Relaxed structures: Zn6Te5S

In Zn6Te5S, every S atom was replaced by O or Se. Each began in the structure of Zn6Te5S, and the atoms and the lattice relaxed within its symmetry.

Zn6Te5S (P31m), relaxed in LDA (SIESTA):
{"group": "P31m", "cell": {"a": 7.26, "c": 6.877}, "sites": [["S", "1a", 0, 0, 0.8772], ["Te", "2b", "1/3", "2/3", 0.8761], ["Te", "3c", 0, 0.6768, 0.3732], ["Zn", "1a", 0, 0, 0.5399], ["Zn", "2b", "1/3", "2/3", 0.4951], ["Zn", "3c", 0, 0.6963, 0.9903]]}

Zn6Te5Se (P31m), relaxed in PBEsol (VASP):
{"group": "P31m", "cell": {"a": 7.33, "c": 6.963}, "sites": [["Se", "1a", 0, 0, 0.1242], ["Te", "2b", "1/3", "2/3", 0.1254], ["Te", "3c", 0, 0.3279, 0.6262], ["Zn", "1a", 0, 0, 0.4778], ["Zn", "2b", "1/3", "2/3", 0.5024], ["Zn", "3c", 0, 0.3169, 0.0045]]}

Zn6Te5Se (P31m), relaxed in LDA (SIESTA):
{"group": "P31m", "cell": {"a": 7.325, "c": 6.936}, "sites": [["Se", "1a", 0, 0, 0.8759], ["Te", "2b", "1/3", "2/3", 0.8755], ["Te", "3c", 0, 0.6723, 0.374], ["Zn", "1a", 0, 0, 0.5226], ["Zn", "2b", "1/3", "2/3", 0.4975], ["Zn", "3c", 0, 0.6837, 0.9946]]}
